Mg2Pb2As3P (R3m)

Mg2Pb2As3P was built from BeSnAs2 (R3m; itself made from AlAs by substitution) by replacing Sn by Pb, then replacing 25% of the As by P in an ordered pattern, then replacing Be by Mg.

Method
PBEsol: plane-wave DFT, gave the structure
PET-MAD-S 1.6: machine-learned potential, relaxed for itself
r2SCAN: meta-GGA DFT, relaxed for itself

Computing times, on virtual CPUs of a shared Intel Xeon (Granite Rapids) server
Method | k-points | One run
PBEsol | 6×6×6 | 2 min on 1 CPU
r2SCAN | 6×6×6 | 59 s on 1 CPU
PET-MAD-S 1.6 | n/a | under 1 s on 1 CPU
One run is the wall time to compute the 8-atom cell from scratch, at fixed geometry with those k-points, plus any analysis of its bands, orbitals and charges, which differs between methods.

The density of states is a broadened average over interpolated bands, and can be 20% or more from the value at the Fermi level itself. The formation energy's elemental references include orthorhombic P.

Structure
The crystal is trigonal (R3m). Its primitive cell in extended XYZ format, in Å:
8
Lattice="-2.1635 3.7472 0 4.3269 0 0 -2.1635 1.2491 -13.9056" pbc="T T T"
Mg -2.163 3.747 -0.285
Mg 0 2.498 -7.14
P 2.163 1.249 -0.69
As -2.163 3.747 -7.637
As 2.163 1.249 -11.474
As 0 2.498 -4.437
Pb 2.163 1.249 -3.246
Pb -2.163 3.747 -10.285

Properties
Property | PBEsol | PET-MAD-S 1.6 | r2SCAN
Formation energy (eV/atom) | −0.070 | −0.231 | −0.233
Volume per atom (Å³) | 28.18 | 28.70 | 28.52
Bulk modulus (GPa) | n/a | 45 | n/a
Density of states at E_F (states/eV per atom) | 0.12 | n/a | 0.05

It has no band gap in PBEsol, and the states at the Fermi level are mainly As p.

Stability
At 0 K, PET-MAD-S 1.6 finds no imaginary vibration in a supercell of 32 atoms.